Relaxed structures: ZrSnS2Se2

Biaxial strain was applied to ZrSnS2Se2 in the (100) plane. Positive strain is tensile. Indices refer to the conventional cell of the ordered crystal (Pm). The atoms and the rest of the lattice relaxed, so that the only stress is the imposed one.

ZrSnS2Se2 (Pm), +1.2% biaxial strain in the (100) plane, relaxed in PBE+D3(BJ) (GPAW) (doubtful):
{"group": "Pm", "cell": {"a": 5.866, "b": 3.722, "c": 6.652, "beta": 91.2}, "sites": [["S", "1a", 0.7546, 0, 0.1736], ["S", "1b", 0.745, 0.5, 0.6587], ["Se", "1a", 0.2638, 0, 0.5235], ["Se", "1b", 0.2606, 0.5, 0.9846], ["Sn", "1b", 0.0223, 0.5, 0.3227], ["Zr", "1a", 0.9537, 0, 0.8369]]}

ZrSnS2Se2 (Pm), +2.4% biaxial strain in the (100) plane, relaxed in PBE+D3(BJ) (GPAW):
{"group": "Pm", "cell": {"a": 5.744, "b": 3.767, "c": 6.731, "beta": 91.38}, "sites": [["S", "1a", 0.7522, 0, 0.1722], ["S", "1b", 0.7444, 0.5, 0.6608], ["Se", "1a", 0.2645, 0, 0.521], ["Se", "1b", 0.2618, 0.5, 0.9856], ["Sn", "1b", 0.0218, 0.5, 0.3226], ["Zr", "1a", 0.9554, 0, 0.8377]]}

ZrSnS2Se2 (Pm), +3.6% biaxial strain in the (100) plane, relaxed in PBE+D3(BJ) (GPAW):
{"group": "Pm", "cell": {"a": 5.691, "b": 3.811, "c": 6.81, "beta": 91.51}, "sites": [["S", "1a", 0.7534, 0, 0.1716], ["S", "1b", 0.7454, 0.5, 0.6626], ["Se", "1a", 0.2631, 0, 0.5212], ["Se", "1b", 0.2612, 0.5, 0.9859], ["Sn", "1b", 0.0238, 0.5, 0.321], ["Zr", "1a", 0.9531, 0, 0.8378]]}

ZrSnS2Se2 (Pm), +3.6% biaxial strain in the (100) plane, other dimensions held, relaxed in PBE+D3(BJ) (GPAW):
{"group": "Pm", "cell": {"a": 5.941, "b": 3.811, "c": 6.81, "beta": 91.04}, "sites": [["S", "1a", 0.765, 0, 0.177], ["S", "1b", 0.7502, 0.5, 0.6697], ["Se", "1a", 0.252, 0, 0.5201], ["Se", "1b", 0.2535, 0.5, 0.9807], ["Sn", "1b", 0.0306, 0.5, 0.3146], ["Zr", "1a", 0.9487, 0, 0.8379]]}
